Crystal record: CaNiGeSi2 (I4mm)

CaNiGeSi2 was modelled from CaPtGeSi2 (I4mm) by replacing Pt by Ni.

Method
We optimised the atoms and lattice with plane-wave r2SCAN in our DFT code, keeping the symmetry. For comparison we relaxed it with PBEsol (our DFT code).

Computing times, on virtual CPUs of a shared AMD EPYC server
Method | k-points | One run
r2SCAN (our DFT code) | 10×10×10 | 66 s on 1 CPU
PBEsol (our DFT code) | 10×10×10 | 36 s on 1 CPU
MS2 (VASP) | 10×10×10 | not given
HSE06 (our DFT code) | 8×8×8 | 67 s on 4 CPUs
HSE03 (our DFT code) | 8×8×8 | 66 s on 4 CPUs
RPA@r2SCAN (VASP) | n/a | not given
One run is the wall time to compute the 5-atom cell from scratch, at fixed geometry with those k-points, plus any analysis of its bands, orbitals and charges, which differs between methods. The RPA's time for a cell covers about twenty starts of its program, on the primitive cell and several k-meshes, which count as one run.

The properties listed below are for a state with no moment on Ni. The plasma energy is the unscreened one, from the bands' slopes on the Fermi surface, which was sampled on a fine grid of its own, and not on the k-mesh. It is not the plasmon's energy, which is shifted by transitions between bands. Among metals that have been measured, Drude fits to optical data mostly come within 10% of such values for simple and noble metals. They are up to about 40% lower for transition metals and their compounds, and lower still for strongly correlated ones. The mean over directions is a root mean square. The resistivity is only the part that phonons cause in a perfect, ordered crystal, by the Boltzmann equation with harmonic phonons and no thermal expansion. In tests, half of 74 compounds measured 1.1 to 2 times r2SCAN's value, or 1.2 to 2.1 times PBEsol's, in part from their defects. A quarter measured more, carbides often several times as much, and a few about a third less than was computed. The mean over directions is the inverse of the mean conductivity, and is near a polycrystal's value.

Structure
The crystal is tetragonal (I4mm). Its primitive cell in extended XYZ format, in Å:
5
Lattice="-4.1059 0 0 0 4.1059 0 2.0529 -2.0529 -4.919" pbc="T T T"
Si -2.053 0 -2.453
Si 0 2.053 -2.453
Ca -2.053 2.053 -4.9
Ge 0 0 -4.052
Ni -2.053 2.053 -1.473

Properties
Property | Method and value
Formation energy (eV/atom) | r2SCAN gives −0.467, PBEsol gives −0.542
Volume per atom (Å³) | r2SCAN gives 16.59, PBEsol gives 16.36
Resistivity from phonons at 300 K (mean over directions), in μΩ cm | r2SCAN gives 23.5, PBEsol gives 20.6
Drude plasma energy (mean over directions), in eV | r2SCAN gives 4.54, PBEsol gives 4.57

It has no band gap in r2SCAN. It has none in HSE06 or HSE03 either.

Stability
At 0 K, r2SCAN finds no imaginary vibration in a supercell of 135 atoms. The RPA's numerical error is about 5 meV per atom in a crystal with a clear gap and 15 in one without, or at times three times that, so it doesn't resolve smaller differences. Its formation energies count from magnetic elements whose own energies can be 0.1 to 0.2 eV per atom off. In RPA@r2SCAN (VASP), at the r2SCAN geometry, this crystal's formation energy from the elements is −0.364 eV/atom.